Magnetic moments of KNi4In2 (I4/mcm)

The starting structure is that of RbKAu8In4 (I422), with Au replaced by Ni, and Rb replaced by K.

VASP relaxed the atoms and the lattice in PBE, with PBE PAW potentials (K_sv, Ni_pv, In_d), a 520 eV cutoff, Gaussian smearing of 0.1 eV and 5×5×5 k-points along the computed cell's own vectors. The spins are collinear and spin–orbit coupling is left out, so no moment has an orbital part. An atom's moment is the part within a sphere round it, so the atoms' moments needn't add up to the cell's.

Computing times, on virtual CPUs of a shared Intel Xeon server
Method | k-points | Work | Runs | Total CPU time
PBE (VASP) | 5×5×5 | 1 cell of 14 atoms, relaxed | 6 | 5.6 h
A total includes any relaxation, mostly from another method's geometry, and further runs for band edges, spin states, other properties or references, whose cells and meshes can differ.

The PBE formation energy is against the pure elements, each relaxed by the same method, and has no fitted corrections. In a test on known compounds, such values lay typically 0.05 eV per atom from measured enthalpies, and over 0.18 in one case of ten. It doesn't show whether the crystal is stable against other compounds.

Net spin moment of the 14-atom cell: PBE gives 0.00 μB
Formation energy: PBE gives 0.020 eV/atom
Volume: PBE gives 18.10 Å³ per atom

In PBE the state given has no atom with a moment of 0.1 μB or more, and no gap or one of under 0.1 eV. Its spins started with sizes of 1.5 μB on Ni. The crystal was first relaxed from a start with parallel spins, and two other patterns of signs were then tried at that geometry. Both ended with much the same moments as the first. An order that wasn't tried may lie lower. The relaxation kept the symmetry of the atoms and their starting spins. Any distortions of under 0.02 Å were then averaged out. The crystal started in the space group I422 and ended in I4/mcm.

The crystal is tetragonal (I4/mcm). Its 14-atom cell in JSON:
{"lattice_angstrom": [[-4.0556, 4.0556, 3.8524], [4.0556, -4.0556, 3.8524], [4.0556, 4.0556, -3.8524]], "species": ["K", "K", "Ni", "Ni", "Ni", "Ni", "Ni", "Ni", "Ni", "Ni", "In", "In", "In", "In"], "fractional": [[0.0, 0.0, 0.0], [0.5, 0.5, 0.0], [0.5209, 0.0209, 0.7335], [0.2874, 0.7874, 0.2665], [0.7874, 0.5209, 0.5], [0.0209, 0.2874, 0.5], [0.9791, 0.4791, 0.2665], [0.2126, 0.7126, 0.7335], [0.7126, 0.9791, 0.5], [0.4791, 0.2126, 0.5], [0.9266, 0.4266, 0.8531], [0.5734, 0.0734, 0.1469], [0.0734, 0.9266, 0.5], [0.4266, 0.5734, 0.5]]}

Spin moments in μB, in the same order of atoms:
PBE: 0.00 0.00 0.00 0.00 0.00 0.00 0.00 0.00 0.00 0.00 0.00 0.00 0.00 0.00